Relaxed structures: Ga4N3P

One point defect at a time was put into Ga4N3P: N vacancy (site 2 of 3); Ga-on-P antisite; Ga vacancy (site 2 of 4). The perfect cell has 32 atoms. Its lattice was held, and the atoms relaxed.

Ga4N3P (P3m1), relaxed in PBE (VASP):
{"group": "P3m1", "cell": {"a": 3.371, "c": 11.206}, "sites": [["Ga", "1a", 0, 0, 0.239], ["Ga", "1a", 0, 0, 0.7797], ["Ga", "1c", "2/3", "1/3", 0.0095], ["Ga", "1c", "2/3", "1/3", 0.4679], ["N", "1a", 0, 0, 0.0625], ["N", "1c", "2/3", "1/3", 0.2923], ["N", "1c", "2/3", "1/3", 0.8324], ["P", "1a", 0, 0, 0.5668]]}

A neutral N vacancy (site 2 of 3) in Ga4N3P (P3m1), 32-atom cell, relaxed in PBE (VASP):
{"group": "P3m1", "cell": {"a": 6.742, "c": 11.206}, "sites": [["Ga", "1a", 0, 0, 0.2176], ["Ga", "1a", 0, 0, 0.7809], ["Ga", "1b", "1/3", "2/3", 0.5313], ["Ga", "1b", "1/3", "2/3", 0.9902], ["Ga", "3d", 0.0001, 0.5, 0.7607], ["Ga", "3d", 0.0003, 0.5001, 0.2191], ["Ga", "3d", 0.3303, 0.1651, 0.5343], ["Ga", "3d", 0.3346, 0.1673, 0.9864], ["N", "1b", "1/3", "2/3", 0.1675], ["N", "1b", "1/3", "2/3", 0.7067], ["N", "3d", 0.0018, 0.5009, 0.9368], ["N", "3d", 0.3322, 0.1661, 0.7096], ["N", "3d", 0.333, 0.1665, 0.1653], ["P", "1a", 0, 0, 0.4313], ["P", "3d", 0.5011, 0.0023, 0.4334]]}

A neutral Ga-on-P antisite in Ga4N3P (P3m1), 32-atom cell, relaxed in PBE (VASP):
{"group": "P3m1", "cell": {"a": 6.742, "c": 11.206}, "sites": [["Ga", "1a", 0, 0, 0.209], ["Ga", "1a", 0, 0, 0.4161], ["Ga", "1a", 0, 0, 0.7636], ["Ga", "1b", "1/3", "2/3", 0.5294], ["Ga", "1b", "1/3", "2/3", 0.9923], ["Ga", "3d", 0.0029, 0.5014, 0.7631], ["Ga", "3d", 0.3305, 0.1652, 0.541], ["Ga", "3d", 0.3358, 0.1679, 0.9882], ["Ga", "3d", 0.5012, 0.0025, 0.2179], ["N", "1a", 0, 0, 0.9389], ["N", "1b", "1/3", "2/3", 0.1691], ["N", "1b", "1/3", "2/3", 0.706], ["N", "3d", 0.0028, 0.5014, 0.9377], ["N", "3d", 0.3357, 0.1678, 0.714], ["N", "3d", 0.3384, 0.1692, 0.1628], ["P", "3d", 0.5022, 0.0044, 0.4338]]}

A neutral Ga vacancy (site 2 of 4) in Ga4N3P (P3m1), 32-atom cell, relaxed in PBE (VASP):
{"group": "P3m1", "cell": {"a": 6.742, "c": 11.206}, "sites": [["Ga", "1a", 0, 0, 0.9841], ["Ga", "1c", "2/3", "1/3", 0.2161], ["Ga", "1c", "2/3", "1/3", 0.7587], ["Ga", "3d", 0.0032, 0.5016, 0.9902], ["Ga", "3d", 0.0118, 0.5059, 0.5308], ["Ga", "3d", 0.1618, 0.3237, 0.7597], ["Ga", "3d", 0.1646, 0.3293, 0.2216], ["N", "1a", 0, 0, 0.1625], ["N", "1a", 0, 0, 0.7221], ["N", "1c", "2/3", "1/3", 0.9368], ["N", "3d", 0.0006, 0.5003, 0.1694], ["N", "3d", 0.0016, 0.5008, 0.7051], ["N", "3d", 0.1689, 0.3377, 0.9384], ["P", "1c", "2/3", "1/3", 0.4303], ["P", "3d", 0.1272, 0.2544, 0.4374]]}
